Tetragonal AlSi2NbO8 from first principles

This crystal was modelled from ScSi2NbO8 (I-4m2; itself made from ZrSiO4 by substitution) by replacing Sc by Al.

Method
PBE: plane-wave DFT (Quantum ESPRESSO), gave the structure
MACE-MPA-0: machine-learned potential, relaxed for itself
r2SCAN: meta-GGA DFT (GPAW), at the PBE geometry

Computing times, on virtual CPUs of a shared server
Method | k-points | One run
PBE (Quantum ESPRESSO) | 6×6×6 | 1.8 min on 8 CPUs
r2SCAN (GPAW) | 6×6×6 | not given
MACE-MPA-0 | n/a | under 1 s on 1 CPU
One run is the wall time to compute the 12-atom cell from scratch, at fixed geometry with those k-points, plus any analysis of its bands, orbitals and charges, which differs between methods.

Structure
data_AlSi2NbO8
_symmetry_space_group_name_H-M 'I-4m2'
_symmetry_Int_Tables_number 119
_cell_length_a 6.295
_cell_length_b 6.295
_cell_length_c 6.007
_cell_angle_alpha 90
_cell_angle_beta 90
_cell_angle_gamma 90
loop_
_atom_site_label
_atom_site_fract_x
_atom_site_fract_y
_atom_site_fract_z
O1 0 0.1924 0.321
O2 0.3063 0 0.065
Si1 0 0 0.5
Si2 0.5 0 0.25
Al1 0 0 0
Nb1 0 0.5 0.25

Nb has 8 O at 1.98 to 2.25 Å; Al has 8 O at 1.97 to 2.28 Å; Si has 4 O at 1.62 to 1.65 Å.

Properties
Band gap (eV): PBE gives 3.10, r2SCAN gives 3.54
Formation energy (eV/atom): PBE gives −2.626, MACE-MPA-0 gives −2.763
Volume per atom (Å³): PBE gives 9.92, MACE-MPA-0 gives 10.07
Harmonic-mean electron mass (m_e): PBE gives 1.545
Harmonic-mean hole mass (m_e): PBE gives 1.96

In PBE the gap is indirect; the valence edge is mainly O p; the conduction edge is mainly Nb d.

Stability
At 0 K, MACE-MPA-0 finds it unstable, with imaginary vibration at the zone centre (down to 28i cm⁻¹).